Relaxed structures: Co2Cu

In Co2Cu, every Cu atom was replaced by Mn, Fe, Ag or Ir. Each began in the structure of Co2Cu, and the atoms and the lattice relaxed within its symmetry.

Co2Cu (I4/mcm), spin-polarized, unstable to distortion according to a learned potential, relaxed in PBEsol:
{"group": "I4/mcm", "cell": {"a": 5.512, "c": 4.476}, "sites": [["Co", "8h", 0.1419, 0.3581, 0], ["Cu", "4a", 0, 0, 0.25]]}

Co2Fe (I4/mcm), spin-polarized, relaxed in PBEsol:
{"group": "I4/mcm", "cell": {"a": 5.485, "c": 4.38}, "sites": [["Co", "8h", 0.147, 0.353, 0], ["Fe", "4a", 0, 0, 0.25]]}

Co2Ir (I4/mcm), spin-polarized, unstable to distortion according to a learned potential, relaxed in PBEsol:
{"group": "I4/mcm", "cell": {"a": 5.622, "c": 4.936}, "sites": [["Co", "8h", 0.1394, 0.3606, 0.5], ["Ir", "4a", 0, 0, 0.25]]}

Co2Ag (I4/mcm), held on the lattice of Co2Cu, spin-polarized, relaxed in PBEsol:
{"group": "I4/mcm", "cell": {"a": 5.512, "c": 4.476}, "sites": [["Ag", "4a", 0, 0, 0.25], ["Co", "8h", 0.1311, 0.3689, 0]]}
